Crystal record: RuZr3Ni2Si3 (P3m1)

RuZr3Ni2Si3 was built from CoPt3Ni2Si3 (P3m1; itself made from NiSi2 by substitution) by replacing Pt by Zr, then replacing Co by Ru.

PBE: plane-wave DFT (VASP), gave the structure
SevenNet-0: machine-learned potential, relaxed for itself
r2SCAN+rVV10: meta-GGA DFT (VASP), relaxed for itself

Computing times, on virtual CPUs of a shared server
Method | k-points | Work | Runs | Total CPU time
PBE (VASP) | 10×10×3 | 3 cells of 9 atoms, relaxed | 19 | 85 min
r2SCAN+rVV10 (VASP) | 10×10×3 | 3 cells of 9 atoms, relaxed | 11 | 15 h
SevenNet-0 | n/a | 3 cells of 9 atoms, relaxed, some with phonons and elastic constants | 154 | 1.3 min
This crystal was computed as one of a series. A total includes any relaxation, mostly from another method's geometry, and further runs for band edges, spin states, other properties or references, whose cells and meshes can differ.

The density of states is a broadened average over interpolated bands, and can be 20% or more from the value at the Fermi level itself. The orbitals' densities at the program's own Fermi level add up to more than the PBE density of states. Two such values in three are over 10% too low, and some by half. The properties listed below are for a state with no moment on Ni.

Formation energy (eV/atom): PBE gives −0.497, SevenNet-0 gives −0.509
Volume per atom (Å³): PBE gives 17.32, SevenNet-0 gives 17.35, r2SCAN+rVV10 gives 16.95
Bulk modulus (GPa): SevenNet-0 gives 137
Density of states at E_F (states/eV per atom): PBE gives 0.25, r2SCAN+rVV10 gives 0.19

It has no band gap in PBE.

At 0 K, SevenNet-0 finds it unstable, with imaginary vibration in a supercell of 36 atoms (down to 84i cm⁻¹).

The crystal is trigonal (P3m1). Its primitive cell in extended XYZ format, in Å:
9
Lattice="-2.0249 -3.5072 0 4.0497 0 0 0 0 10.9767" pbc="T T T"
Si 0 0 8.039
Si 2.025 -1.169 6.375
Si 0 0 2.882
Ru 0 0 0.024
Ni 0 -2.338 7.204
Ni 2.025 -1.169 3.753
Zr 0 -2.338 9.817
Zr 0 -2.338 4.579
Zr 2.025 -1.169 1.235